Relaxed structures: W2Rh9Ga

In W2Rh9Ga, one Ga atom in 4 was replaced by Si or In. All runs used one cell of 48 atoms, in which the atoms and the lattice relaxed.

W2Rh9Ga (P4/mmm), relaxed in r2SCAN:
{"group": "P4/mmm", "cell": {"a": 3.828, "c": 11.47}, "sites": [["Ga", "1a", 0, 0, 0], ["Rh", "1c", 0.5, 0.5, 0], ["Rh", "2e", 0, 0.5, 0.5], ["Rh", "2h", 0.5, 0.5, 0.3355], ["Rh", "4i", 0, 0.5, 0.1707], ["W", "2g", 0, 0, 0.327]]}

W2Rh9Ga (P4/mmm), relaxed in PBEsol:
{"group": "P4/mmm", "cell": {"a": 3.81, "c": 11.421}, "sites": [["Ga", "1a", 0, 0, 0], ["Rh", "1c", 0.5, 0.5, 0], ["Rh", "2e", 0, 0.5, 0.5], ["Rh", "2h", 0.5, 0.5, 0.3353], ["Rh", "4i", 0, 0.5, 0.1706], ["W", "2g", 0, 0, 0.3274]]}

W2Rh9Ga (P4/mmm), relaxed in r2SCAN+D3(BJ)-ATM:
{"group": "P4/mmm", "cell": {"a": 3.82, "c": 11.448}, "sites": [["Ga", "1a", 0, 0, 0], ["Rh", "1c", 0.5, 0.5, 0], ["Rh", "2e", 0, 0.5, 0.5], ["Rh", "2h", 0.5, 0.5, 0.3354], ["Rh", "4i", 0, 0.5, 0.1705], ["W", "2g", 0, 0, 0.327]]}

Si substituting for Ga in W2Rh9Ga (P4/mmm), 1 in 4, relaxed in r2SCAN:
{"group": "I4/mmm", "cell": {"a": 7.644, "c": 22.939}, "sites": [["Ga", "2b", 0, 0, 0.5], ["Ga", "4c", 0, 0.5, 0], ["Rh", "8h", 0.243, 0.243, 0], ["Rh", "16m", 0.2496, 0.2496, 0.3324], ["Rh", "16n", 0, 0.248, 0.0854], ["Rh", "16n", 0, 0.2502, 0.2499], ["Rh", "16n", 0, 0.2506, 0.4155], ["Si", "2a", 0, 0, 0], ["W", "4e", 0, 0, 0.1646], ["W", "4e", 0, 0, 0.3371], ["W", "8g", 0, 0.5, 0.1633]]}

Si substituting for Ga in W2Rh9Ga (P4/mmm), 1 in 4, relaxed in PBEsol:
{"group": "I4/mmm", "cell": {"a": 7.61, "c": 22.84}, "sites": [["Ga", "2b", 0, 0, 0.5], ["Ga", "4c", 0, 0.5, 0], ["Rh", "8h", 0.2434, 0.2434, 0], ["Rh", "16m", 0.2497, 0.2497, 0.3325], ["Rh", "16n", 0, 0.2481, 0.0853], ["Rh", "16n", 0, 0.2502, 0.25], ["Rh", "16n", 0, 0.2506, 0.4155], ["Si", "2a", 0, 0, 0], ["W", "4e", 0, 0, 0.1647], ["W", "4e", 0, 0, 0.3369], ["W", "8g", 0, 0.5, 0.1636]]}

In substituting for Ga in W2Rh9Ga (P4/mmm), 1 in 4, relaxed in r2SCAN:
{"group": "I4/mmm", "cell": {"a": 7.669, "c": 23.044}, "sites": [["Ga", "2b", 0, 0, 0.5], ["Ga", "4c", 0, 0.5, 0], ["In", "2a", 0, 0, 0], ["Rh", "8h", 0.2432, 0.2432, 0.5], ["Rh", "16m", 0.2499, 0.2499, 0.1682], ["Rh", "16n", 0, 0.2493, 0.4134], ["Rh", "16n", 0, 0.2497, 0.25], ["Rh", "16n", 0, 0.2535, 0.0866], ["W", "4e", 0, 0, 0.1628], ["W", "4e", 0, 0, 0.336], ["W", "8g", 0, 0.5, 0.1645]]}

In substituting for Ga in W2Rh9Ga (P4/mmm), 1 in 4, relaxed in PBEsol:
{"group": "I4/mmm", "cell": {"a": 7.634, "c": 22.939}, "sites": [["Ga", "2b", 0, 0, 0.5], ["Ga", "4c", 0, 0.5, 0], ["In", "2a", 0, 0, 0], ["Rh", "8h", 0.2434, 0.2434, 0.5], ["Rh", "16m", 0.2499, 0.2499, 0.1681], ["Rh", "16n", 0, 0.2494, 0.4135], ["Rh", "16n", 0, 0.2497, 0.25], ["Rh", "16n", 0, 0.2534, 0.0865], ["W", "4e", 0, 0, 0.1631], ["W", "4e", 0, 0, 0.3357], ["W", "8g", 0, 0.5, 0.1646]]}

In substituting for Ga in W2Rh9Ga (P4/mmm), 1 in 4, relaxed in r2SCAN+D3(BJ)-ATM:
{"group": "I4/mmm", "cell": {"a": 7.655, "c": 22.993}, "sites": [["Ga", "2b", 0, 0, 0.5], ["Ga", "4c", 0, 0.5, 0], ["In", "2a", 0, 0, 0], ["Rh", "8h", 0.2433, 0.2433, 0.5], ["Rh", "16m", 0.2499, 0.2499, 0.1682], ["Rh", "16n", 0, 0.2493, 0.4136], ["Rh", "16n", 0, 0.2497, 0.25], ["Rh", "16n", 0, 0.2535, 0.0865], ["W", "4e", 0, 0, 0.1628], ["W", "4e", 0, 0, 0.3359], ["W", "8g", 0, 0.5, 0.1645]]}
